Relaxed structures: Al3BNP3

In Al3BNP3, a fraction x of the P atoms was replaced by As. Every composition used one cell of 16 atoms with 6 of these sites, and the atoms and the lattice relaxed.

Al3BNP3 (P1), relaxed in r2SCAN (VASP):
16
Lattice="-0.916 5.7664 1.751 0.0001 0.0001 7.0038 6.1732 -0.0002 3.502" pbc="T T T"
B 2.755 0.085 1.751
N 1.244 0.668 1.751
Al 1.234 2.589 1.751
Al 0.296 0.111 3.502
P 3.86 0.618 3.502
Al 4.088 2.937 3.502
P 2.031 3.832 3.502
B 2.755 0.085 5.253
N 1.245 0.668 5.253
Al 1.235 2.589 5.253
P 5.349 3.576 5.253
Al 0.297 0.111 7.004
P 3.86 0.618 7.004
Al 4.088 2.937 7.004
P 2.032 3.832 7.004
P 5.349 3.576 8.755

Al3BNP3 (started in P1), relaxed in PBEsol (VASP) (doubtful: it relaxed to a cell whose proportions differ from the given one's by over 8%):
{"group": "Cm", "cell": {"a": 11.681, "b": 3.488, "c": 6.16, "beta": 98.97}, "sites": [["Al", "2a", 0.0101, 0, 0.0499], ["Al", "2a", 0.2237, 0.5, 0.2701], ["Al", "2a", 0.2544, 0, 0.7371], ["B", "2a", 0.0079, 0.5, 0.4468], ["N", "2a", 0.0572, 0.5, 0.2189], ["P", "2a", 0.0526, 0, 0.6382], ["P", "2a", 0.3097, 0.5, 0.9612], ["P", "2a", 0.3343, 0, 0.4279]]}

Al6B2N2AsP5 (P1), relaxed in PBEsol (VASP) (doubtful: it relaxed to a cell whose proportions differ from the given one's by over 8%):
16
Lattice="-0.918 5.7806 1.7578 0.0005 -0.0001 7.0318 6.1994 0.0016 3.5164" pbc="T T T"
B 2.732 0.077 1.808
N 1.252 0.659 1.767
Al 1.263 2.587 1.758
Al 0.326 0.111 3.52
P 3.832 0.603 3.517
Al 4.088 2.942 3.516
P 2.025 3.853 3.524
B 2.726 0.074 5.224
N 1.252 0.656 5.265
Al 1.26 2.573 5.274
P 5.394 3.588 5.254
Al 0.306 0.114 7.026
As 3.903 0.616 7.03
Al 4.121 3.026 7.033
P 2.03 3.855 7.024
P 5.397 3.581 8.811

Al3BNAs2P (Cm), relaxed in r2SCAN (VASP):
{"group": "Cm", "cell": {"a": 11.815, "b": 3.593, "c": 6.335, "beta": 98.94}, "sites": [["Al", "2a", 0.2412, 0.5, 0.2693], ["Al", "2a", 0.277, 0, 0.727], ["Al", "2a", 0.4871, 0.5, 0.9389], ["As", "2a", 0.1902, 0, 0.0401], ["As", "2a", 0.4475, 0.5, 0.3584], ["B", "2a", 0.4959, 0, 0.5612], ["N", "2a", 0.4419, 0, 0.777], ["P", "2a", 0.1694, 0.5, 0.5782]]}

Al3BNAs2P (started in Cm), relaxed in PBEsol (VASP) (doubtful: it relaxed to a cell whose proportions differ from the given one's by over 8%):
16
Lattice="-0.9254 5.8336 1.7893 0.0004 -0.0003 7.1582 6.331 0.0145 3.5795" pbc="T T T"
B 2.757 0.058 1.79
N 1.306 0.673 1.79
Al 1.343 2.594 1.789
Al 0.362 0.163 3.579
As 3.949 0.609 3.579
Al 4.138 3.032 3.579
P 2.051 3.887 3.579
B 2.758 0.058 5.369
N 1.307 0.673 5.369
Al 1.343 2.594 5.369
As 5.522 3.623 5.369
Al 0.362 0.163 7.158
As 3.949 0.609 7.158
Al 4.138 3.031 7.158
P 2.051 3.886 7.158
As 5.523 3.623 8.948

Al6B2N2As5P (P1), relaxed in PBEsol (VASP) (doubtful: it relaxed to a cell whose proportions differ from the given one's by over 8%):
16
Lattice="-0.9411 5.8877 1.7987 -0.0006 0.0002 7.1938 6.3643 0.0036 3.5964" pbc="T T T"
B 2.761 0.053 1.803
N 1.308 0.661 1.809
Al 1.325 2.587 1.835
Al 0.363 0.144 3.594
As 3.961 0.629 3.592
Al 4.141 3.06 3.597
P 2.049 3.923 3.596
B 2.765 0.122 5.39
N 1.303 0.683 5.384
Al 1.314 2.6 5.358
As 5.552 3.652 5.381
Al 0.372 0.163 7.196
As 3.967 0.608 7.197
Al 4.219 3.021 7.195
As 2.076 3.909 7.194
As 5.546 3.65 9.009

Al3BNAs3 (P1), relaxed in r2SCAN (VASP):
16
Lattice="-0.9593 5.9366 1.818 -0.0001 0.0002 7.2716 6.3973 -0.0108 3.6357" pbc="T T T"
B 2.782 0.111 1.818
N 1.305 0.68 1.818
Al 1.275 2.604 1.818
Al 0.374 0.13 3.636
As 3.998 0.64 3.636
Al 4.229 3.048 3.635
As 2.075 3.914 3.636
B 2.782 0.111 5.454
N 1.305 0.68 5.454
Al 1.275 2.604 5.454
As 5.553 3.673 5.453
Al 0.374 0.13 7.272
As 3.998 0.641 7.272
Al 4.229 3.048 7.271
As 2.075 3.914 7.272
As 5.553 3.673 9.089

Al3BNAs3 (P1), relaxed in PBEsol (VASP) (doubtful: it relaxed to a cell whose proportions differ from the given one's by over 8%):
16
Lattice="-0.9572 5.9471 1.8039 -0.0002 -0.0001 7.2158 6.4064 -0.0071 3.6078" pbc="T T T"
B 2.773 0.12 1.804
N 1.308 0.671 1.804
Al 1.294 2.591 1.804
Al 0.38 0.145 3.607
As 3.984 0.629 3.608
Al 4.227 3.05 3.608
As 2.079 3.951 3.608
B 2.773 0.12 5.412
N 1.308 0.67 5.412
Al 1.294 2.591 5.412
As 5.585 3.684 5.412
Al 0.38 0.145 7.215
As 3.984 0.629 7.216
Al 4.227 3.05 7.216
As 2.079 3.951 7.216
As 5.585 3.684 9.02
